Relaxed structures: CrAs

In CrAs, every As atom was replaced by P or Sb. Each began in the structure of CrAs, and the atoms and the lattice relaxed within its symmetry.

CrAs (P63/mmc), spin-polarized, unstable to distortion according to a learned potential, relaxed in LDA (CP2K):
{"group": "P6_3/mmc", "cell": {"a": 3.541, "c": 5.486}, "sites": [["As", "2c", "1/3", "2/3", 0.25], ["Cr", "2a", 0, 0, 0]]}

CrSb (P63/mmc), spin-polarized, relaxed in LDA (CP2K):
{"group": "P6_3/mmc", "cell": {"a": 3.918, "c": 5.718}, "sites": [["Cr", "2a", 0, 0, 0], ["Sb", "2c", "1/3", "2/3", 0.25]]}

CrP (P63/mmc), held on the lattice of CrAs, spin-polarized, relaxed in PBEsol (VASP):
{"group": "P6_3/mmc", "cell": {"a": 3.579, "c": 5.519}, "sites": [["Cr", "2a", 0, 0, 0], ["P", "2c", "1/3", "2/3", 0.25]]}

CrP (P63/mmc), held on the lattice of CrAs, spin-polarized, relaxed in LDA (CP2K):
{"group": "P6_3/mmc", "cell": {"a": 3.541, "c": 5.486}, "sites": [["Cr", "2a", 0, 0, 0], ["P", "2c", "1/3", "2/3", 0.25]]}
